Crystal record: Li2CuAsS4 (I-42m)

The starting structure is a calculated one from the Alexandria database (agm004786583).

Method
We optimised the atoms and lattice with plane-wave HSE06 in our DFT code, keeping the symmetry. We then ran PBEsol+D3+SOC (GPAW) on the result. For comparison we relaxed it with r2SCAN (our DFT code) and the machine-learned potential MACE-MPA-0.

Computing times, on virtual CPUs of a shared AMD EPYC server
Method | k-points | One run
HSE06 (our DFT code) | 7×7×7 | 64 s on 6 CPUs
r2SCAN (our DFT code) | 7×7×7 | 58 s on 1 CPU
PBEsol+D3+SOC (GPAW) | 7×7×7 | not given
r2SCAN+D3(BJ) (GPAW) | 7×7×7 | not given
SCAN+rVV10 (VASP) | 7×7×7 | not given
HISS (our DFT code) | 3×3×3 | 45 s on 1 CPU
MACE-MPA-0 | n/a | under 1 s on 1 CPU
One run is the wall time to compute the 8-atom cell from scratch, at fixed geometry with those k-points, plus any analysis of its bands, orbitals and charges, which differs between methods. Semilocal runs correct the energies, forces and stresses of HISS (our DFT code) for a coarse k-mesh, and a single run's time leaves them out.

The formation energy's elemental references include the S8 molecule.

Structure
The crystal is tetragonal, I-42m (No. 121), with a = 5.309 Å, c = 11.026 Å. Its sites are Li 4d (0, 1/2, 1/4); S 8i (0.264, 0.264, 0.1159); Cu 2a (0, 0, 0); As 2b (0, 0, 1/2). Li has 4 S at 2.39 Å; Cu has 4 S at 2.36 Å; As has 4 S at 2.19 Å.

Properties
Band gap (eV): HSE06 gives 2.22, r2SCAN gives 1.13, PBEsol+D3+SOC gives 1.04
Formation energy (eV/atom): HSE06 gives −0.705, r2SCAN gives −0.731, MACE-MPA-0 gives −0.592
Volume per atom (Å³): HSE06 gives 19.42, r2SCAN gives 19.22, MACE-MPA-0 gives 19.95
Bulk modulus (GPa): MACE-MPA-0 gives 39
Harmonic-mean electron mass (m_e): r2SCAN gives 0.437, PBEsol+D3+SOC gives 0.422
Harmonic-mean hole mass (m_e): r2SCAN gives 1.20
Shear modulus (GPa): MACE-MPA-0 gives 18
Debye temperature from elasticity (K): MACE-MPA-0 gives 301

In HSE06 the gap is indirect. The hybrid HISS in our DFT code disagrees on the band gap, giving 2.88 eV.

Stability
At 0 K, HSE06 finds no imaginary vibration at the zone centre.